Relaxed structures: K4InTaCl12

Biaxial strain was applied to K4InTaCl12 in the (0001) plane. Positive strain is tensile. Indices refer to the conventional cell of the ordered crystal (R-3m). The atoms and the rest of the lattice relaxed, so that the only stress is the imposed one.

K4InTaCl12 (R-3m), unstable to distortion according to a learned potential, relaxed in PBEsol (GPAW):
{"group": "R-3m", "cell": {"a": 7.044, "c": 35.19}, "sites": [["Cl", "18h", 0.0009, 0.5005, 0.6246], ["Cl", "18h", 0.0177, 0.5088, 0.1281], ["In", "3a", 0, 0, 0], ["K", "6c", 0, 0, 0.1085], ["K", "6c", 0, 0, 0.3605], ["Ta", "3b", 0, 0, 0.5]]}

K4InTaCl12 (R-3m), -3% biaxial strain in the (0001) plane, relaxed in PBEsol (GPAW):
{"group": "R-3m", "cell": {"a": 6.832, "c": 35.922}, "sites": [["Cl", "18h", 0.0046, 0.5023, 0.3751], ["Cl", "18h", 0.0091, 0.5045, 0.1288], ["In", "3a", 0, 0, 0], ["K", "6c", 0, 0, 0.1071], ["K", "6c", 0, 0, 0.3616], ["Ta", "3b", 0, 0, 0.5]]}

K4InTaCl12 (R-3m), -1.5% biaxial strain in the (0001) plane, relaxed in PBEsol (GPAW):
{"group": "R-3m", "cell": {"a": 6.938, "c": 35.539}, "sites": [["Cl", "18h", 0.002, 0.501, 0.3753], ["Cl", "18h", 0.0133, 0.5066, 0.1284], ["In", "3a", 0, 0, 0], ["K", "6c", 0, 0, 0.1078], ["K", "6c", 0, 0, 0.3612], ["Ta", "3b", 0, 0, 0.5]]}

K4InTaCl12 (R-3m), +1.5% biaxial strain in the (0001) plane, relaxed in PBEsol (GPAW):
{"group": "R-3m", "cell": {"a": 7.149, "c": 34.836}, "sites": [["Cl", "18h", 0.0041, 0.502, 0.6244], ["Cl", "18h", 0.022, 0.511, 0.1278], ["In", "3a", 0, 0, 0], ["K", "6c", 0, 0, 0.1092], ["K", "6c", 0, 0, 0.3598], ["Ta", "3b", 0, 0, 0.5]]}

K4InTaCl12 (R-3m), +3% biaxial strain in the (0001) plane, relaxed in PBEsol (GPAW):
{"group": "R-3m", "cell": {"a": 7.255, "c": 34.535}, "sites": [["Cl", "18h", 0.0075, 0.5038, 0.6242], ["Cl", "18h", 0.0263, 0.5132, 0.1275], ["In", "3a", 0, 0, 0], ["K", "6c", 0, 0, 0.1098], ["K", "6c", 0, 0, 0.3588], ["Ta", "3b", 0, 0, 0.5]]}

K4InTaCl12 (R-3m), +3% biaxial strain in the (0001) plane, other dimensions held, relaxed in PBEsol (GPAW):
{"group": "R-3m", "cell": {"a": 7.255, "c": 35.188}, "sites": [["Cl", "18h", 0.0077, 0.5039, 0.6249], ["Cl", "18h", 0.0265, 0.5132, 0.1281], ["In", "3a", 0, 0, 0], ["K", "6c", 0, 0, 0.108], ["K", "6c", 0, 0, 0.3582], ["Ta", "3b", 0, 0, 0.5]]}
